Relaxed structures: Ni2In3

Films of Ni2In3 with (0001) faces were cut to different thicknesses. Each has the bulk's composition, and bare surfaces. The in-plane lattice was held at the bulk's, and all atoms relaxed.

The (0001) surface of Ni2In3 (P-3m1), 5.3 Å film, relaxed in PBEsol (Quantum ESPRESSO):
5
Lattice="4.347 0 0 -2.1735 3.7646 0 0 0 16.7449" pbc="T T F"
In 0 2.51 6.525
Ni 2.174 1.255 7.554
In 0 0 8.372
Ni 0 2.51 9.19
In 2.174 1.255 10.22

The (0001) surface of Ni2In3 (P-3m1), 10.6 Å film, relaxed in PBEsol (Quantum ESPRESSO):
10
Lattice="4.347 0 0 -2.1735 3.7646 0 0 0 22.0268" pbc="T T F"
In 0 2.51 6.544
Ni 2.174 1.255 7.608
In 0 0 8.324
Ni 0 2.51 9.196
In 2.174 1.255 10.202
In 0 2.51 11.825
Ni 2.174 1.255 12.83
In 0 0 13.703
Ni 0 2.51 14.419
In 2.174 1.255 15.483

The (0001) surface of Ni2In3 (P-3m1), 15.8 Å film, relaxed in PBEsol (Quantum ESPRESSO):
15
Lattice="4.347 0 0 -2.1735 3.7646 0 0 0 27.3087" pbc="T T F"
In 0 2.51 6.512
Ni 2.174 1.255 7.579
In 0 0 8.322
Ni 0 2.51 9.173
In 2.174 1.255 10.215
In 0 2.51 11.793
Ni 2.174 1.255 12.915
In 0 0 13.654
Ni 0 2.51 14.393
In 2.174 1.255 15.516
In 0 2.51 17.094
Ni 2.174 1.255 18.136
In 0 0 18.987
Ni 0 2.51 19.73
In 2.174 1.255 20.797
